Trigonal Cu6S4SeTe from first principles

This crystal was built from Zn6S4SeTe (P3m1; itself made from ZnS by substitution) by replacing Zn by Mg, then replacing Mg by Cu.

Method
PBEsol: plane-wave DFT (Quantum ESPRESSO), gave the structure
MACE-MPA-0: machine-learned potential, relaxed for itself

Computing times, on virtual CPUs of a shared Intel Xeon (Granite Rapids) server
Method | k-points | One run
PBEsol (Quantum ESPRESSO) | 9×9×2 | 4.2 min on 8 CPUs
HSE06+D3(BJ)-ATM (our DFT code) | 5×5×1 | not given
MACE-MPA-0 | n/a | under 1 s on 1 CPU
One run is the wall time to compute the 12-atom cell from scratch, at fixed geometry with those k-points, plus any analysis of its bands, orbitals and charges, which differs between methods.

The density of states is a broadened average over interpolated bands, and can be 20% or more from the value at the Fermi level itself. The formation energy's elemental references include the S8 molecule.

Properties
Property | PBEsol | MACE-MPA-0
Formation energy (eV/atom) | −0.150 | −0.156
Volume per atom (Å³) | 18.32 | 19.62
Bulk modulus (GPa) | n/a | 66
Density of states within 0.4 eV of E_F (states/eV per atom) | 0.72 | n/a
Shear modulus (GPa) | n/a | 16
Highest phonon at Γ (cm⁻¹) | n/a | 304

It has no band gap in PBEsol, and the states at the Fermi level are mainly Cu d and S p.

Stability
At 0 K, PBEsol in our DFT code finds no imaginary vibration at the zone centre.

Structure
The crystal is trigonal (P3m1). Its primitive cell in fractional coordinates:
a, b, c = 3.661, 3.661, 18.94 Å; α, β, γ = 90°, 90°, 120°
S 0.3333 0.6667 0.9637
S 0.3333 0.6667 0.2766
S 0.6667 0.3333 0.6349
S 0.6667 0.3333 0.1208
Cu 0.3333 0.6667 0.8484
Cu 0 0 0.3107
Cu 0 0 0.6712
Cu 0.3333 0.6667 0.1587
Cu 0.6667 0.3333 0.5201
Cu 0.6667 0.3333 0.0026
Se 0 0 0.7962
Te 0 0 0.446